Relaxed structures: Ta2NbMoCo8

Biaxial strain was applied to Ta2NbMoCo8 in the (0001) plane. Positive strain is tensile. The atoms and the rest of the lattice relaxed, so that the only stress is the imposed one.

Ta2NbMoCo8 (P3m1), spin-polarized, relaxed in PBE (VASP):
{"group": "P3m1", "cell": {"a": 4.748, "c": 7.701}, "sites": [["Co", "1b", "1/3", "2/3", 0.501], ["Co", "1b", "1/3", "2/3", 0.999], ["Co", "3d", 0.1649, 0.3298, 0.2509], ["Co", "3d", 0.503, 0.0061, 0.7498], ["Mo", "1c", "2/3", "1/3", 0.0604], ["Nb", "1a", 0, 0, 0.5677], ["Ta", "1a", 0, 0, 0.9457], ["Ta", "1c", "2/3", "1/3", 0.4243]]}

Ta2NbMoCo8 (P3m1), +0.8% biaxial strain in the (0001) plane, spin-polarized, relaxed in PBE (VASP):
{"group": "P3m1", "cell": {"a": 4.787, "c": 7.654}, "sites": [["Co", "1b", "1/3", "2/3", 0.5013], ["Co", "1b", "1/3", "2/3", 0.9989], ["Co", "3d", 0.1646, 0.3291, 0.2512], ["Co", "3d", 0.5035, 0.007, 0.7497], ["Mo", "1c", "2/3", "1/3", 0.0594], ["Nb", "1a", 0, 0, 0.5667], ["Ta", "1a", 0, 0, 0.9466], ["Ta", "1c", "2/3", "1/3", 0.4247]]}

Ta2NbMoCo8 (P3m1), +1.6% biaxial strain in the (0001) plane, spin-polarized, relaxed in PBE (VASP):
{"group": "P3m1", "cell": {"a": 4.825, "c": 7.609}, "sites": [["Co", "1b", "1/3", "2/3", 0.5015], ["Co", "1b", "1/3", "2/3", 0.9988], ["Co", "3d", 0.1643, 0.3285, 0.2513], ["Co", "3d", 0.5039, 0.0078, 0.7496], ["Mo", "1c", "2/3", "1/3", 0.0587], ["Nb", "1a", 0, 0, 0.5658], ["Ta", "1a", 0, 0, 0.9472], ["Ta", "1c", "2/3", "1/3", 0.4251]]}

Ta2NbMoCo8 (P3m1), +2.4% biaxial strain in the (0001) plane, spin-polarized, relaxed in PBE (VASP):
{"group": "P3m1", "cell": {"a": 4.863, "c": 7.565}, "sites": [["Co", "1b", "1/3", "2/3", 0.5018], ["Co", "1b", "1/3", "2/3", 0.9987], ["Co", "3d", 0.164, 0.328, 0.2515], ["Co", "3d", 0.5044, 0.0087, 0.7496], ["Mo", "1c", "2/3", "1/3", 0.0581], ["Nb", "1a", 0, 0, 0.565], ["Ta", "1a", 0, 0, 0.9478], ["Ta", "1c", "2/3", "1/3", 0.4253]]}

Ta2NbMoCo8 (P3m1), +2.4% biaxial strain in the (0001) plane, other dimensions held, spin-polarized, relaxed in PBE (VASP):
{"group": "P3m1", "cell": {"a": 4.863, "c": 7.701}, "sites": [["Co", "1b", "1/3", "2/3", 0.5019], ["Co", "1b", "1/3", "2/3", 0.9988], ["Co", "3d", 0.1643, 0.3287, 0.2516], ["Co", "3d", 0.504, 0.008, 0.7495], ["Mo", "1c", "2/3", "1/3", 0.0578], ["Nb", "1a", 0, 0, 0.5656], ["Ta", "1a", 0, 0, 0.949], ["Ta", "1c", "2/3", "1/3", 0.4237]]}
